CdSnBi2 (Pmmn)

This crystal was built from HgSnBi2 (Pmmn) by replacing Hg by Cd.

Structure relaxed by r2SCAN in the program VASP. Relaxed separately: PBEsol (VASP) and the machine-learned potential MACE-MPA-0.

Computing times, on virtual CPUs of a shared Intel Xeon server
Method | k-points | One run
r2SCAN (VASP) | 12×7×4 | not given
r2SCAN (GPAW) | 12×7×4 | 5.7 min on 8 CPUs
PBEsol (VASP) | 12×7×4 | not given
OFR2 (VASP) | 12×7×4 | not given
revTPSS (VASP) | 12×7×4 | not given
HSE06 (VASP) | 10×6×4 | not given
MACE-MPA-0 | n/a | under 1 s on 1 CPU
One run is the wall time to compute the 8-atom cell from scratch, at fixed geometry with those k-points, plus any analysis of its bands, orbitals and charges, which differs between methods. HSE06 (VASP) takes its exact exchange from every second k-point along each axis.

A machine-learned potential finds that this structure, once disturbed, distorts and gains at least 5 meV per atom. The density of states is a broadened average over interpolated bands, and can be 20% or more from the value at the Fermi level itself.

Property | Method and value
Formation energy (eV/atom) | r2SCAN gives 0.104, PBEsol gives 0.040, MACE-MPA-0 gives 0.047
Volume per atom (Å³) | r2SCAN gives 29.42, PBEsol gives 28.45, MACE-MPA-0 gives 30.10
Density of states at E_F (states/eV per atom) | r2SCAN gives 0.45, PBEsol gives 0.49

It has no band gap in r2SCAN. It has none in HSE06 either.

At 0 K, MACE-MPA-0 finds a vibration that is very soft or unstable. In r2SCAN it is unstable against its elements.

The crystal is orthorhombic (Pmmn). Its primitive cell in POSCAR format:
CdSnBi2
1.0
3.3338 0 0
0 6.2205 0
0 0 11.3488
Sn Cd Bi
2 2 4
Direct
0 0 0.6264
0.5 0.5 0.3736
0 0 0.1248
0.5 0.5 0.8752
0 0.5 0.1207
0.5 0 0.8793
0 0.5 0.6296
0.5 0 0.3704